Relaxed structures: CrGe

Hydrostatic pressure was applied to CrGe. The atoms and the lattice relaxed at each pressure.

CrGe (P213), at 3 GPa, spin-polarized, relaxed in PBEsol (our DFT code):
{"group": "P2_13", "cell": {"a": 4.675}, "sites": [["Cr", "4a", 0.112, 0.112, 0.112], ["Ge", "4a", 0.0955, 0.5955, 0.9045]]}

CrGe (P213), at 3 GPa, spin-polarized, relaxed in r2SCAN (VASP) (doubtful):
{"group": "P2_13", "cell": {"a": 4.772}, "sites": [["Cr", "4a", 0.1117, 0.1117, 0.1117], ["Ge", "4a", 0.0917, 0.5917, 0.9083]]}

CrGe (P213), at 3 GPa, spin-polarized, relaxed in HSE06 (our DFT code) (doubtful):
{"group": "P2_13", "cell": {"a": 4.779}, "sites": [["Cr", "4a", 0.1116, 0.1116, 0.1116], ["Ge", "4a", 0.0916, 0.5916, 0.9084]]}

CrGe (P213), at 6 GPa, spin-polarized, relaxed in PBEsol (our DFT code):
{"group": "P2_13", "cell": {"a": 4.651}, "sites": [["Cr", "4a", 0.1117, 0.1117, 0.1117], ["Ge", "4a", 0.0957, 0.5957, 0.9043]]}

CrGe (P213), at 6 GPa, spin-polarized, relaxed in r2SCAN (VASP) (doubtful):
{"group": "P2_13", "cell": {"a": 4.74}, "sites": [["Cr", "4a", 0.1112, 0.1112, 0.1112], ["Ge", "4a", 0.0921, 0.5921, 0.9079]]}

CrGe (P213), at 6 GPa, spin-polarized, relaxed in HSE06 (our DFT code) (doubtful):
{"group": "P2_13", "cell": {"a": 4.751}, "sites": [["Cr", "4a", 0.1111, 0.1111, 0.1111], ["Ge", "4a", 0.0917, 0.5917, 0.9083]]}

CrGe (P213), at 9 GPa, spin-polarized, relaxed in PBEsol (our DFT code):
{"group": "P2_13", "cell": {"a": 4.629}, "sites": [["Cr", "4a", 0.1114, 0.1114, 0.1114], ["Ge", "4a", 0.0959, 0.5959, 0.9041]]}

CrGe (P213), at 9 GPa, spin-polarized, relaxed in r2SCAN (VASP) (doubtful):
{"group": "P2_13", "cell": {"a": 4.711}, "sites": [["Cr", "4a", 0.1108, 0.1108, 0.1108], ["Ge", "4a", 0.0925, 0.5925, 0.9075]]}

CrGe (P213), at 9 GPa, spin-polarized, relaxed in HSE06 (our DFT code) (doubtful):
{"group": "P2_13", "cell": {"a": 4.725}, "sites": [["Cr", "4a", 0.1107, 0.1107, 0.1107], ["Ge", "4a", 0.0919, 0.5919, 0.9081]]}
